Relaxed structures: Ag4Bi4Se7S

In Ag4Bi4Se7S, every Bi atom was replaced by As, In or Sb. Each began in the structure of Ag4Bi4Se7S, and the atoms and the lattice relaxed within its symmetry.

Ag4In4Se7S (R3m), held on the lattice of Ag4Bi4Se7S, relaxed in PBEsol:
{"group": "R3m", "cell": {"a": 8.229, "c": 19.208}, "sites": [["Ag", "3a", 0, 0, 0], ["Ag", "9b", 0.167, 0.334, 0.3333], ["In", "3a", 0, 0, 0.4997], ["In", "9b", 0.0055, 0.5027, 0.4991], ["S", "3a", 0, 0, 0.7605], ["Se", "3a", 0, 0, 0.2437], ["Se", "9b", 0.0038, 0.5019, 0.2517], ["Se", "9b", 0.1683, 0.3367, 0.0814]]}
